Relaxed structures: Ga5AlN6

The amount of O in Ga5AlN6 was varied, by putting it in place of one N atom (site 4 of 4) in cells of 24 and 12 atoms. In each cell the atoms and the lattice relaxed.

O substituting for N (site 4 of 4) in Ga5AlN6 (R3), 8.33% O, relaxed in PBE:
24
Lattice="-5.5782 0 0 -2.7891 -4.8309 0 2.7891 -1.6103 10.4998" pbc="T T T"
N -5.578 -3.221 0.649
N -2.789 -1.61 0.674
O -2.789 -4.831 0.779
Ga -5.578 -3.221 2.639
Al -2.789 -4.831 2.692
Ga -2.789 -1.61 2.657
N -4.601 -4.826 3.263
N -1.879 -3.264 3.263
N -4.676 -1.572 3.263
Ga -4.649 -4.823 5.257
Ga -1.853 -3.224 5.257
Ga 0.923 -1.614 5.257
N -2.789 -4.831 5.898
N 0 -3.221 5.942
N -2.789 -1.61 5.884
Ga -2.789 -4.831 7.865
Al 0 -3.221 7.857
Ga -2.789 -1.61 7.861
N -4.679 -4.792 8.501
N -1.81 -3.214 8.501
N 0.911 -1.656 8.501
Ga -4.626 -4.779 10.471
Ga -1.826 -3.266 10.471
Ga 0.874 -1.617 10.471

O substituting for N (site 4 of 4) in Ga5AlN6 (R3), 16.7% O, spin-polarized, relaxed in PBE:
12
Lattice="-5.5942 0 0 -2.7971 -4.8447 0 0 -3.2298 5.294" pbc="T T T"
N -5.594 -3.23 0.663
N -2.797 -1.615 0.654
O -2.797 -4.845 0.806
Ga -2.797 -1.615 2.635
Al -2.797 -4.845 2.693
Ga -5.594 -3.23 2.656
N -7.481 -6.417 3.275
N -4.614 -4.847 3.275
N -1.89 -3.27 3.275
Ga -7.435 -6.421 5.268
Ga -4.641 -4.885 5.268
Ga -1.91 -3.228 5.268
